Relaxed structures: WMo3

One point defect at a time was put into WMo3: Mo vacancy (next to 4 Mo and 4 W); Mo-on-W antisite; H interstitial. The perfect cell has 32 atoms. Its lattice was held, and the atoms relaxed.

A neutral Mo vacancy (next to 4 Mo and 4 W) in WMo3 (P4/mmm), 32-atom cell, relaxed in PBEsol:
{"group": "Immm", "cell": {"a": 8.872, "b": 8.872, "c": 12.535}, "sites": [["Mo", "2a", 0, 0, 0], ["Mo", "2b", 0, 0.5, 0.5], ["Mo", "2c", 0, 0, 0.5], ["Mo", "4i", 0, 0, 0.2501], ["Mo", "4j", 0, 0.5, 0.2477], ["Mo", "8k", 0.25, 0.25, 0.25], ["Mo", "8l", 0, 0.251, 0.3754], ["Mo", "8l", 0, 0.2517, 0.1243], ["Mo", "8n", 0.2475, 0.2519, 0], ["W", "8m", 0.2487, 0.5, 0.1242], ["W", "8m", 0.2497, 0.5, 0.3752]]}

A neutral Mo-on-W antisite in WMo3 (P4/mmm), 32-atom cell, relaxed in PBEsol:
{"group": "I4/mmm", "cell": {"a": 8.872, "c": 12.535}, "sites": [["Mo", "2b", 0, 0, 0.5], ["Mo", "8f", 0.25, 0.25, 0.25], ["Mo", "8h", 0.25, 0.25, 0], ["Mo", "16n", 0, 0.2498, 0.3751], ["Mo", "16n", 0, 0.25, 0.125], ["W", "2a", 0, 0, 0], ["W", "4c", 0, 0.5, 0], ["W", "4d", 0, 0.5, 0.25], ["W", "4e", 0, 0, 0.2499]]}

A neutral H interstitial in WMo3 (P4/mmm), 32-atom cell, relaxed in PBEsol:
33
Lattice="-6.2735 0 -6.2674 6.2735 0 -6.2674 0 -6.2735 6.2674" pbc="T T T"
Mo -0.003 -0.003 -10.97
Mo -1.566 -1.567 -9.399
W 0.008 -3.132 -7.827
W -3.137 -0.001 -7.838
Mo -0.009 -0.006 -7.827
W 3.137 -0.007 -7.825
Mo -1.568 -4.706 -6.262
Mo -1.563 -1.578 -6.274
Mo 1.561 -1.559 -6.274
Mo -3.137 -3.141 -4.707
W -0.002 -3.135 -4.701
Mo 3.137 -3.06 -4.74
W -3.137 -0.066 -4.732
Mo 0.003 -0.003 -4.703
H 3.137 -4.688 -3.929
Mo -4.702 -4.706 -3.128
Mo -1.572 -4.706 -3.128
Mo 1.511 -4.711 -3.102
Mo -4.707 -1.573 -3.132
Mo -1.567 -1.573 -3.132
Mo 1.566 -1.567 -3.131
Mo -3.137 -3.137 -1.573
W -0.008 -3.132 -1.559
Mo 3.137 -3.131 -1.562
Mo 0.009 -0.006 -1.559
Mo -4.71 -4.706 -0.004
Mo -1.563 -4.706 -0.004
Mo 1.568 -4.706 0.006
Mo -1.561 -1.559 -0.007
Mo 1.563 -1.578 -0.007
W 3.137 -6.265 1.565
W 0.002 -3.135 1.567
Mo -1.511 -4.711 3.166
